Ni5Ga4Sn (P4/mmm)

This crystal was built from Co5Ga4Ge (P4/mmm) by replacing Ge by Sn, then replacing Co by Ni.

How was it computed?
PBEsol: plane-wave DFT (our DFT code), gave the structure
HSE06: hybrid DFT (our DFT code), relaxed for itself
PET-OMat-S: machine-learned potential, relaxed for itself

Computing times, on virtual CPUs of a shared AMD EPYC server
Method | k-points | One run
PBEsol (our DFT code) | 12×12×2 | 42 s on 1 CPU
r2SCAN (GPAW) | 12×12×2 | not given
OFR2 (VASP) | 12×12×2 | not given
HSE06 (our DFT code) | 11×11×2 | 50 s on 6 CPUs
PET-OMat-S | n/a | under 1 s on 1 CPU
PBEsol+DMFT (w2dynamics) | 12×12×2 | not given
One run is the wall time to compute the 10-atom cell from scratch, at fixed geometry with those k-points, plus any analysis of its bands, orbitals and charges, which differs between methods. DMFT's k-points and times are for primitive cells, which can have fewer atoms, and one run covers its bands and all the iterations of its loop.

PBEsol: This metal's shear constants change too much with the k-mesh or smearing to give. The properties listed below are for a state with no moment on Ni. HSE06 tends to make a metal's bands too wide and its moments too large, so a GGA is often nearer to measurement. The density of states is a broadened average over interpolated bands, and can be 20% or more from the value at the Fermi level itself.

Where are the atoms?
data_Ni5Ga4Sn
_symmetry_space_group_name_H-M 'P4/mmm'
_symmetry_Int_Tables_number 123
_cell_length_a 2.951
_cell_length_b 2.951
_cell_length_c 14.502
_cell_angle_alpha 90
_cell_angle_beta 90
_cell_angle_gamma 90
loop_
_atom_site_label
_atom_site_fract_x
_atom_site_fract_y
_atom_site_fract_z
Ni1 0 0 0
Ni2 0 0 0.1902
Ni3 0 0 0.3776
Ga1 0.5 0.5 0.095
Ga2 0.5 0.5 0.2853
Sn1 0.5 0.5 0.5

What is known of its stability?
At 0 K, PBEsol finds no imaginary vibration at the zone centre.

What does the calculation predict?
Property | PBEsol | HSE06 | PET-OMat-S
Formation energy (eV/atom) | −0.330 | −0.354 | −0.277
Volume per atom (Å³) | 12.63 | 12.73 | 13.15
Bulk modulus (GPa) | 158 | n/a | 130
Density of states at E_F (states/eV per atom) | 0.42 | 0.30 | n/a
Highest phonon at Γ (cm⁻¹) | 227 | n/a | 222

It has no band gap in PBEsol. It has none in HSE06 either. Dynamical mean-field theory (PBEsol+DMFT in w2dynamics; U = 8.5 eV and J = 0.93 eV on Ni d) describes the paramagnet at 600 K. Such results depend on U and J. The paramagnet is a Fermi liquid. It has a mass enhancement of 1.2 and no large unscreened d moment.